Hexagonal HfPdSb from first principles

This crystal was built from HfPdAs (P-62m) by replacing As by Sb.

How was it computed?
We optimised the atoms and lattice with plane-wave r2SCAN in VASP, keeping the symmetry. We then ran the hybrid HSE06 (VASP) on the result. For comparison we relaxed it with PBEsol (VASP) and the machine-learned potential PET-OMat-S.

Computing times, on virtual CPUs of a shared Intel Xeon server
Method | k-points | One run
r2SCAN (VASP) | 6×6×9 | not given
r2SCAN (GPAW) | 6×6×9 | 18 min on 8 CPUs
PBEsol (VASP) | 6×6×9 | not given
TM (VASP) | 6×6×9 | not given
HSE06 (VASP) | 6×6×8 | not given
PET-OMat-S | n/a | under 1 s on 1 CPU
One run is the wall time to compute the 9-atom cell from scratch, at fixed geometry with those k-points, plus any analysis of its bands, orbitals and charges, which differs between methods. HSE06 (VASP) takes its exact exchange from every second k-point along each axis.

HSE06 tends to make a metal's bands too wide and its moments too large, so a GGA is often nearer to measurement. The density of states is a broadened average over interpolated bands, and can be 20% or more from the value at the Fermi level itself.

What does the calculation predict?
Method | Formation energy (eV/atom) | Volume per atom (Å³) | Bulk modulus (GPa) | Density of states at E_F (states/eV per atom)
r2SCAN | −0.577 | 19.44 | n/a | 0.74
HSE06 | n/a | n/a | n/a | 0.64
PBEsol | −0.598 | 19.00 | n/a | 0.74
PET-OMat-S | −0.553 | 19.78 | 129 | n/a

It has no band gap in r2SCAN, and the states at the Fermi level are mainly Hf d and Pd d. It has none in HSE06 either.

What is known of its stability?
At 0 K, PET-OMat-S finds no imaginary vibration in a supercell of 18 atoms.

Where are the atoms?
The crystal is hexagonal (P-62m). Its primitive cell in extended XYZ format, in Å:
9
Lattice="6.9782 0 0 -3.4891 6.0433 0 0 0 4.1491" pbc="T T T"
Sb 0 0 0
Sb 3.489 2.014 2.075
Sb 0 4.029 2.075
Pd -0.903 1.563 2.075
Pd 1.805 0 2.075
Pd 2.586 4.48 2.075
Hf -2.048 3.547 0
Hf 4.095 0 0
Hf 1.441 2.497 0